Computed properties of InB5N4P2 (Amm2)

This crystal was built from AlB5N4P2 (Amm2; itself made from BN by substitution) by replacing Al by In.

Method
Structure relaxed by PBE+D3(BJ) in the program VASP.

Computing times, on virtual CPUs of a shared server
Method | k-points | One run
PBE+D3(BJ) (VASP) | 9×9×4 | 4.6 min on 1 CPU
r2SCAN+D3(BJ) (VASP) | 9×9×4 | 8.3 min on 2 CPUs
One run is the wall time to compute the 12-atom cell from scratch, at fixed geometry with those k-points, plus any analysis of its bands, orbitals and charges, which differs between methods.

A machine-learned potential finds that this structure, once disturbed, distorts and gains at least 326 meV per atom. The formation energy's elemental references include orthorhombic P.

Properties
Property | PBE+D3(BJ)
Formation energy (eV/atom) | 0.011
Volume per atom (Å³) | 12.44

It has no band gap in PBE+D3(BJ). The tight-binding model GFN1-xTB disagrees on the volume per atom, giving 13.56 Å³. The machine-learned potential MACE-MPA-0+D3(BJ) has no result, as it relaxes the crystal to another structure.

Structure
Orthorhombic, Amm2 (No. 38), with a = 6.645 Å, b = 2.858 Å, c = 15.718 Å
B 2b (1/2, 0, 0.0036), 2a (0, 0, 0.9722), 2b (1/2, 0, 0.6788), 2a (0, 0, 0.6792), 2a (0, 0, 0.3237)
N 2a (0, 0, 0.2261), 2b (1/2, 0, 0.7647), 2a (0, 0, 0.8727), 2b (1/2, 0, 0.4707)
In 2b (1/2, 0, 0.3466)
P 2a (0, 0, 0.5463), 2b (1/2, 0, 0.1154)

In has 3 N at 1.92 to 1.95 Å.